Relaxed structures: HfTiSe4

The crystal structure of HfTiSe4 at 6 GPa was changed from R-3m to Cmmm or P21/c. The composition was held, and the atoms and the lattice relaxed at 6 GPa within each structure's symmetry.

HfTiSe4 (Cmmm), at 6 GPa, relaxed in r2SCAN (VASP):
{"group": "Cmmm", "cell": {"a": 8.64, "b": 8.718, "c": 3.627}, "sites": [["Hf", "2b", 0, 0.5, 0], ["Se", "4g", 0.1952, 0, 0], ["Se", "4j", 0, 0.2924, 0.5], ["Ti", "2d", 0, 0, 0.5]]}

HfTiSe4 (Cmmm), at 6 GPa, relaxed in PBEsol (GPAW):
{"group": "Cmmm", "cell": {"a": 8.636, "b": 8.721, "c": 3.525}, "sites": [["Hf", "2b", 0, 0.5, 0], ["Se", "4g", 0.1972, 0, 0], ["Se", "4j", 0, 0.2886, 0.5], ["Ti", "2d", 0, 0, 0.5]]}

HfTiSe4 (P21/c), at 6 GPa, relaxed in r2SCAN (VASP):
{"group": "P2_1/c", "cell": {"a": 6.707, "b": 6.412, "c": 6.686, "beta": 115.04}, "sites": [["Hf", "2a", 0, 0, 0], ["Se", "4e", 0.126, 0.6458, 0.8934], ["Se", "4e", 0.3908, 0.1547, 0.1251], ["Ti", "2d", 0.5, 0, 0.5]]}

HfTiSe4 (P21/c), at 6 GPa, relaxed in PBEsol (GPAW):
{"group": "P2_1/c", "cell": {"a": 6.586, "b": 6.408, "c": 6.546, "beta": 115.42}, "sites": [["Hf", "2a", 0, 0, 0], ["Se", "4e", 0.1212, 0.6411, 0.9022], ["Se", "4e", 0.3977, 0.1515, 0.118], ["Ti", "2d", 0.5, 0, 0.5]]}
